Relaxed structures: Y2Pt3PdCd2

In Y2Pt3PdCd2, a fraction x of the Pd atoms was replaced by Zn. Every composition used one cell of 16 atoms with 2 of these sites, and the atoms and the lattice relaxed.

Y2Pt3PdCd2 (Cm), relaxed in r2SCAN:
{"group": "Cm", "cell": {"a": 7.918, "b": 4.585, "c": 8.829, "beta": 90.04}, "sites": [["Cd", "2a", 0.3333, 0, 0.7494], ["Cd", "2a", 0.3333, 0, 0.2503], ["Pd", "2a", 0.4996, 0.5, 0.6633], ["Pt", "2a", 0.1672, 0.5, 0.8364], ["Pt", "2a", 0.1672, 0.5, 0.1569], ["Pt", "2a", 0.4994, 0.5, 0.3436], ["Y", "2a", 0.0007, 0, 0.0017], ["Y", "2a", 0.166, 0.5, 0.4958]]}

Y2Pt3PdCd2 (Cm), relaxed in PBEsol:
{"group": "Cm", "cell": {"a": 7.87, "b": 4.558, "c": 8.709, "beta": 90.03}, "sites": [["Cd", "2a", 0.3333, 0, 0.2506], ["Cd", "2a", 0.3333, 0, 0.749], ["Pd", "2a", 0.4996, 0.5, 0.6635], ["Pt", "2a", 0.1672, 0.5, 0.8364], ["Pt", "2a", 0.1672, 0.5, 0.1581], ["Pt", "2a", 0.4994, 0.5, 0.3421], ["Y", "2a", 0.0007, 0, 0.0013], ["Y", "2a", 0.166, 0.5, 0.4964]]}

Y4Pt6ZnPdCd4 (Cm), relaxed in PBEsol:
{"group": "Cm", "cell": {"a": 19.057, "b": 4.554, "c": 7.921, "beta": 114.49}, "sites": [["Cd", "2a", 0.1233, 0, 0.7926], ["Cd", "2a", 0.127, 0.5, 0.2904], ["Cd", "2a", 0.3752, 0.5, 0.5435], ["Cd", "2a", 0.3779, 0, 0.0432], ["Pd", "2a", 0.3332, 0.5, 0.8332], ["Pt", "2a", 0.0773, 0.5, 0.9124], ["Pt", "2a", 0.0775, 0, 0.4095], ["Pt", "2a", 0.1694, 0.5, 0.6675], ["Pt", "2a", 0.1816, 0, 0.1814], ["Pt", "2a", 0.4133, 0.5, 0.2525], ["Pt", "2a", 0.416, 0, 0.7442], ["Y", "2a", 0.0019, 0.5, 0.5012], ["Y", "2a", 0.002, 0, 0.004], ["Y", "2a", 0.2452, 0.5, 0.0659], ["Y", "2a", 0.2467, 0, 0.5909], ["Zn", "2a", 0.3303, 0, 0.3316]]}

Y2Pt3ZnCd2 (Cm), relaxed in r2SCAN:
{"group": "Cm", "cell": {"a": 8.002, "b": 4.611, "c": 8.713, "beta": 90.04}, "sites": [["Cd", "2a", 0.1666, 0.5, 0.2365], ["Cd", "2a", 0.1666, 0.5, 0.752], ["Pt", "2a", 0.3335, 0, 0.1822], ["Pt", "2a", 0.3337, 0, 0.8494], ["Pt", "2a", 0.4999, 0.5, 0.6385], ["Y", "2a", 0.0006, 0, 0.994], ["Y", "2a", 0.3329, 0, 0.5135], ["Zn", "2a", 0.4996, 0.5, 0.3366]]}

Y2Pt3ZnCd2 (Cm), relaxed in PBEsol:
{"group": "Cm", "cell": {"a": 7.945, "b": 4.58, "c": 8.607, "beta": 90.05}, "sites": [["Cd", "2a", 0.1666, 0.5, 0.2383], ["Cd", "2a", 0.1667, 0.5, 0.7516], ["Pt", "2a", 0.3333, 0, 0.1796], ["Pt", "2a", 0.3337, 0, 0.8477], ["Pt", "2a", 0.4999, 0.5, 0.6419], ["Y", "2a", 0.0006, 0, 0.9939], ["Y", "2a", 0.3329, 0, 0.5126], ["Zn", "2a", 0.4997, 0.5, 0.337]]}
